Relaxed structures: CsCdI2Br

A uniaxial stress strained CsCdI2Br along [010]. Positive strain is tensile. The atoms and the rest of the lattice relaxed, so that the only stress is the imposed one.

CsCdI2Br (Pmmm), relaxed in PBEsol (VASP):
{"group": "Pmmm", "cell": {"a": 4.335, "b": 5.461, "c": 7.957}, "sites": [["Br", "1f", 0.5, 0.5, 0], ["Cd", "1b", 0.5, 0, 0], ["Cs", "1h", 0.5, 0.5, 0.5], ["I", "2q", 0, 0, 0.2583]]}

CsCdI2Br (Pmmm), -1.2% uniaxial strain along [010], relaxed in PBEsol (VASP):
{"group": "Pmmm", "cell": {"a": 4.346, "b": 5.395, "c": 7.991}, "sites": [["Br", "1f", 0.5, 0.5, 0], ["Cd", "1b", 0.5, 0, 0], ["Cs", "1h", 0.5, 0.5, 0.5], ["I", "2q", 0, 0, 0.2582]]}

CsCdI2Br (Pmmm), +1.2% uniaxial strain along [010], relaxed in PBEsol (VASP):
{"group": "Pmmm", "cell": {"a": 4.326, "b": 5.526, "c": 7.924}, "sites": [["Br", "1f", 0.5, 0.5, 0], ["Cd", "1b", 0.5, 0, 0], ["Cs", "1h", 0.5, 0.5, 0.5], ["I", "2q", 0, 0, 0.2585]]}

CsCdI2Br (Pmmm), +2.4% uniaxial strain along [010], relaxed in PBEsol (VASP):
{"group": "Pmmm", "cell": {"a": 4.317, "b": 5.592, "c": 7.893}, "sites": [["Br", "1f", 0.5, 0.5, 0], ["Cd", "1b", 0.5, 0, 0], ["Cs", "1h", 0.5, 0.5, 0.5], ["I", "2q", 0, 0, 0.2587]]}

CsCdI2Br (Pmmm), +2.4% uniaxial strain along [010], other dimensions held, relaxed in PBEsol (VASP):
{"group": "Pmmm", "cell": {"a": 4.335, "b": 5.592, "c": 7.957}, "sites": [["Br", "1f", 0.5, 0.5, 0], ["Cd", "1b", 0.5, 0, 0], ["Cs", "1h", 0.5, 0.5, 0.5], ["I", "2q", 0, 0, 0.2574]]}
